Relaxed structures: Ti3Nb2Ru5

A uniaxial stress strained Ti3Nb2Ru5 along [100]. Positive strain is tensile. Indices refer to the conventional cell of the ordered crystal (P2/m). On the cubic axes of the simpler crystal in which Ti and Nb aren't told apart, [100] is of the type <210>. The atoms and the rest of the lattice relaxed, so that the only stress is the imposed one.

Ti3Nb2Ru5 (P2/m), -0.8% uniaxial strain along [100], relaxed in r2SCAN (VASP):
{"group": "P2/m", "cell": {"a": 6.877, "b": 3.104, "c": 6.995, "beta": 90.28}, "sites": [["Nb", "2m", 0.1962, 0, 0.0995], ["Ru", "1e", 0.5, 0.5, 0], ["Ru", "2n", 0.1063, 0.5, 0.789], ["Ru", "2n", 0.3008, 0.5, 0.4033], ["Ti", "1c", 0, 0, 0.5], ["Ti", "2m", 0.404, 0, 0.6986]]}

Ti3Nb2Ru5 (P2/m), -0.8% uniaxial strain along [100], relaxed in PBEsol (VASP):
{"group": "P2/m", "cell": {"a": 6.824, "b": 3.068, "c": 6.968, "beta": 90.73}, "sites": [["Nb", "2m", 0.1937, 0, 0.0981], ["Ru", "1e", 0.5, 0.5, 0], ["Ru", "2n", 0.1089, 0.5, 0.7849], ["Ru", "2n", 0.3006, 0.5, 0.4029], ["Ti", "1c", 0, 0, 0.5], ["Ti", "2m", 0.4063, 0, 0.6989]]}

Ti3Nb2Ru5 (P2/m), +0.8% uniaxial strain along [100], relaxed in r2SCAN (VASP):
{"group": "P2/m", "cell": {"a": 6.95, "b": 3.093, "c": 6.988, "beta": 90.47}, "sites": [["Nb", "2m", 0.0999, 0, 0.1965], ["Ru", "1f", 0, 0.5, 0.5], ["Ru", "2n", 0.2101, 0.5, 0.8936], ["Ru", "2n", 0.4032, 0.5, 0.3015], ["Ti", "1d", 0.5, 0, 0], ["Ti", "2m", 0.3014, 0, 0.5966]]}

Ti3Nb2Ru5 (P2/m), +0.8% uniaxial strain along [100], relaxed in PBEsol (VASP):
{"group": "P2/m", "cell": {"a": 6.92, "b": 3.058, "c": 6.934, "beta": 90.78}, "sites": [["Nb", "2m", 0.0987, 0, 0.1943], ["Ru", "1f", 0, 0.5, 0.5], ["Ru", "2n", 0.2137, 0.5, 0.8912], ["Ru", "2n", 0.4028, 0.5, 0.3015], ["Ti", "1d", 0.5, 0, 0], ["Ti", "2m", 0.3012, 0, 0.5947]]}

Ti3Nb2Ru5 (P2/m), +1.6% uniaxial strain along [100], relaxed in r2SCAN (VASP):
{"group": "P2/m", "cell": {"a": 6.928, "b": 3.087, "c": 7.044, "beta": 90.54}, "sites": [["Nb", "2m", 0.1002, 0, 0.1967], ["Ru", "1f", 0, 0.5, 0.5], ["Ru", "2n", 0.2096, 0.5, 0.8935], ["Ru", "2n", 0.4031, 0.5, 0.3019], ["Ti", "1d", 0.5, 0, 0], ["Ti", "2m", 0.3014, 0, 0.5968]]}

Ti3Nb2Ru5 (P2/m), +1.6% uniaxial strain along [100], relaxed in PBEsol (VASP):
{"group": "P2/m", "cell": {"a": 6.898, "b": 3.053, "c": 6.989, "beta": 90.8}, "sites": [["Nb", "2m", 0.099, 0, 0.1945], ["Ru", "1f", 0, 0.5, 0.5], ["Ru", "2n", 0.2132, 0.5, 0.891], ["Ru", "2n", 0.4027, 0.5, 0.3021], ["Ti", "1d", 0.5, 0, 0], ["Ti", "2m", 0.3012, 0, 0.5951]]}

Ti3Nb2Ru5 (P2/m), +1.6% uniaxial strain along [100], other dimensions held, relaxed in r2SCAN (VASP):
{"group": "P2/m", "cell": {"a": 6.972, "b": 3.098, "c": 7.044, "beta": 90.4}, "sites": [["Nb", "2m", 0.1001, 0, 0.1967], ["Ru", "1f", 0, 0.5, 0.5], ["Ru", "2n", 0.2096, 0.5, 0.8938], ["Ru", "2n", 0.403, 0.5, 0.3018], ["Ti", "1d", 0.5, 0, 0], ["Ti", "2m", 0.3014, 0, 0.5969]]}

Ti3Nb2Ru5 (P2/m), +1.6% uniaxial strain along [100], other dimensions held, relaxed in PBEsol (VASP):
{"group": "P2/m", "cell": {"a": 6.943, "b": 3.064, "c": 6.989, "beta": 90.76}, "sites": [["Nb", "2m", 0.0988, 0, 0.1944], ["Ru", "1f", 0, 0.5, 0.5], ["Ru", "2n", 0.2135, 0.5, 0.8912], ["Ru", "2n", 0.4025, 0.5, 0.3018], ["Ti", "1d", 0.5, 0, 0], ["Ti", "2m", 0.3013, 0, 0.595]]}
